Relaxed structures: TaPt2

Superlattices of TaPt2 and TaNi2 were built with (001) interfaces. Each has n planes of Pt and then n of Ni, and n was varied. Each stands free: its atoms and lattice relaxed, so the two kinds of layer share one in-plane lattice. The two pure crystals are given unstrained, in the same structure.

TaPt2 (Cmcm), relaxed in r2SCAN (VASP):
{"group": "Cmcm", "cell": {"a": 8.447, "b": 4.813, "c": 4.77}, "sites": [["Pt", "8g", 0.162, 0.2201, 0.25], ["Ta", "4c", 0, 0.2682, 0.75]]}

TaNiPt (Amm2), 1 + 1 superlattice, relaxed in PBEsol (VASP):
{"group": "Amm2", "cell": {"a": 4.524, "b": 8.201, "c": 4.696}, "sites": [["Ni", "4e", 0.5, 0.1586, 0.7924], ["Pt", "4d", 0, 0.1684, 0.2121], ["Ta", "2a", 0, 0, 0.726], ["Ta", "2b", 0.5, 0, 0.2651]]}

TaNiPt (C2/m), 2 + 2 superlattice, relaxed in PBEsol (VASP):
{"group": "C2/m", "cell": {"a": 4.68, "b": 8.193, "c": 9.08, "beta": 90.38}, "sites": [["Ni", "8j", 0.2161, 0.1629, 0.8827], ["Pt", "8j", 0.2099, 0.1659, 0.3643], ["Ta", "4i", 0.2217, 0.5, 0.3679], ["Ta", "4i", 0.2399, 0.5, 0.8848]]}
